Li2TeI6 (R-3)

The starting structure is a calculated one, made by putting other elements into a structure from the Materials Project or the Crystallography Open Database and relaxing it with the learned potential PET-OMat.

Method
HSE06+D3: hybrid DFT (VASP), gave the structure
r2SCAN+D3(BJ): meta-GGA DFT (our DFT code), relaxed for itself
PET-MAD-S 1.6+D3(BJ): machine-learned potential, relaxed for itself

Computing times, on virtual CPUs of a shared AMD EPYC server
Method | k-points | One run
HSE06+D3 (VASP) | 2×2×2 | not given
r2SCAN+D3(BJ) (our DFT code) | 4×4×4 | 44 s on 1 CPU
mBJ (VASP) | 4×4×4 | not given
TASK (GPAW) | 4×4×4 | not given
HSE12s (VASP) | 2×2×2 | not given
PET-MAD-S 1.6+D3(BJ) | n/a | under 1 s on 1 CPU
One run is the wall time to compute the 9-atom cell from scratch, at fixed geometry with those k-points, plus any analysis of its bands, orbitals and charges, which differs between methods. Semilocal runs correct the energies, forces and stresses of HSE06+D3 (VASP) and HSE12s (VASP) for a coarse k-mesh, and a single run's time leaves them out.

Spin-orbit coupling is left out of the properties listed below, though the crystal holds I and Te. The formation energy's elemental references include the I2 molecule. HSE06+D3 (VASP): In tests on layered crystals, this functional mostly had a layer's own lattice within 1%, but put the layers 2 to 3% too far apart. The HSE06+D3 k-mesh is coarse, which can put its gap about 0.05 eV off.

Structure
data_Li2TeI6
_symmetry_space_group_name_H-M 'R-3'
_symmetry_Int_Tables_number 148
_cell_length_a 7.29
_cell_length_b 7.29
_cell_length_c 21.028
_cell_angle_alpha 90
_cell_angle_beta 90
_cell_angle_gamma 120
loop_
_atom_site_label
_atom_site_fract_x
_atom_site_fract_y
_atom_site_fract_z
Li1 0 0 0.3329
Te1 0 0 0
I1 0.0021 0.33 0.0803

Li has 6 I at 2.97 to 2.98 Å; Te has 6 I at 2.93 Å.

Properties
Property | HSE06+D3 | r2SCAN+D3(BJ) | PET-MAD-S 1.6+D3(BJ)
Band gap (eV) | 2.71 | 2.19 | n/a
Formation energy (eV/atom) | n/a | −0.958 | −0.972
Volume per atom (Å³) | 35.85 | 34.98 | 34.43
Bulk modulus (GPa) | 9 | 14 | 14
Harmonic-mean electron mass (m_e) | 1.229 | 1.342 | n/a
Harmonic-mean hole mass (m_e) | 1.42 | 1.31 | n/a

In HSE06+D3 the gap is nearly direct. mBJ in the program VASP disagrees on the harmonic-mean hole mass, giving 1.82 m_e. LDA in the program VASP disagrees on the volume per atom, giving 31.91 Å³.

Stability
At 0 K, rVV10 in our DFT code finds no imaginary vibration at the zone centre.